Relaxed structures: PdNiGe

In PdNiGe, every Ni atom was replaced by Ti or Ir. Each began in the structure of PdNiGe, and the atoms and the lattice relaxed within its symmetry.

PdNiGe (P4/nmm), relaxed in PBE (VASP):
{"group": "P4/nmm", "origin": 2, "cell": {"a": 3.642, "c": 6.294}, "sites": [["Ge", "2c", 0.25, 0.25, 0.7548], ["Ni", "2a", 0.25, 0.75, 0], ["Pd", "2c", 0.25, 0.25, 0.3602]]}

PdNiGe (P4/nmm), relaxed in SCAN (VASP):
{"group": "P4/nmm", "origin": 2, "cell": {"a": 3.596, "c": 6.185}, "sites": [["Ge", "2c", 0.25, 0.25, 0.7562], ["Ni", "2a", 0.25, 0.75, 0], ["Pd", "2c", 0.25, 0.25, 0.3612]]}

PdTiGe (P4/nmm), unstable to distortion according to a learned potential, relaxed in SCAN (VASP):
{"group": "P4/nmm", "origin": 2, "cell": {"a": 3.766, "c": 6.647}, "sites": [["Ge", "2c", 0.25, 0.25, 0.7009], ["Pd", "2c", 0.25, 0.25, 0.32], ["Ti", "2a", 0.25, 0.75, 0]]}

PdIrGe (P4/nmm), unstable to distortion according to a learned potential, relaxed in SCAN (VASP):
{"group": "P4/nmm", "origin": 2, "cell": {"a": 3.83, "c": 6.271}, "sites": [["Ge", "2c", 0.25, 0.25, 0.7553], ["Ir", "2a", 0.25, 0.75, 0], ["Pd", "2c", 0.25, 0.25, 0.3776]]}

PdIrGe (P4/nmm), held on the lattice of PdNiGe, relaxed in PBE (VASP):
{"group": "P4/nmm", "origin": 2, "cell": {"a": 3.642, "c": 6.294}, "sites": [["Ge", "2c", 0.25, 0.25, 0.7398], ["Ir", "2a", 0.25, 0.75, 0], ["Pd", "2c", 0.25, 0.25, 0.3699]]}

PdIrGe (P4/nmm), held on the lattice of PdNiGe, relaxed in SCAN (VASP):
{"group": "P4/nmm", "origin": 2, "cell": {"a": 3.596, "c": 6.185}, "sites": [["Ge", "2c", 0.25, 0.25, 0.7417], ["Ir", "2a", 0.25, 0.75, 0], ["Pd", "2c", 0.25, 0.25, 0.372]]}
